Relaxed structures: NbWTi2C4

In NbWTi2C4, a fraction x of the Nb atoms was replaced by V. Every composition used one cell of 16 atoms with 2 of these sites, and the atoms and the lattice relaxed.

NbWTi2C4 (C2/m), relaxed in r2SCAN (VASP):
{"group": "C2/m", "cell": {"a": 5.348, "b": 3.09, "c": 10.295, "beta": 99.97}, "sites": [["C", "4i", 0.1233, 0, 0.3701], ["C", "4i", 0.1256, 0.5, 0.8767], ["Nb", "2d", 0, 0.5, 0.5], ["Ti", "4i", 0.2491, 0.5, 0.2478], ["W", "2a", 0, 0, 0]]}

NbWTi2C4 (C2/m), relaxed in PBEsol (VASP):
{"group": "C2/m", "cell": {"a": 5.31, "b": 3.069, "c": 10.214, "beta": 99.96}, "sites": [["C", "4i", 0.1233, 0, 0.3699], ["C", "4i", 0.1254, 0.5, 0.876], ["Nb", "2d", 0, 0.5, 0.5], ["Ti", "4i", 0.2492, 0.5, 0.2479], ["W", "2a", 0, 0, 0]]}

NbVW2Ti4C8 (C2/m), relaxed in PBEsol (VASP):
{"group": "C2/m", "cell": {"a": 20.05, "b": 3.04, "c": 5.255, "beta": 95.08}, "sites": [["C", "4i", 0.0614, 0.5, 0.6794], ["C", "4i", 0.063, 0, 0.1953], ["C", "4i", 0.1869, 0.5, 0.0616], ["C", "4i", 0.187, 0, 0.5629], ["Nb", "2b", 0, 0.5, 0], ["Ti", "4i", 0.1239, 0, 0.8725], ["Ti", "4i", 0.1243, 0.5, 0.3762], ["V", "2c", 0, 0, 0.5], ["W", "4i", 0.2499, 0, 0.2503]]}

VWTi2C4 (C2/m), relaxed in r2SCAN (VASP):
{"group": "C2/m", "cell": {"a": 5.242, "b": 3.029, "c": 10.111, "beta": 99.94}, "sites": [["C", "4i", 0.1241, 0.5, 0.8722], ["C", "4i", 0.1272, 0, 0.3817], ["Ti", "4i", 0.2477, 0, 0.7431], ["V", "2d", 0, 0.5, 0.5], ["W", "2a", 0, 0, 0]]}

VWTi2C4 (C2/m), relaxed in PBEsol (VASP):
{"group": "C2/m", "cell": {"a": 5.205, "b": 3.008, "c": 10.034, "beta": 99.93}, "sites": [["C", "4i", 0.1238, 0.5, 0.8714], ["C", "4i", 0.1274, 0, 0.382], ["Ti", "4i", 0.2476, 0, 0.7429], ["V", "2d", 0, 0.5, 0.5], ["W", "2a", 0, 0, 0]]}
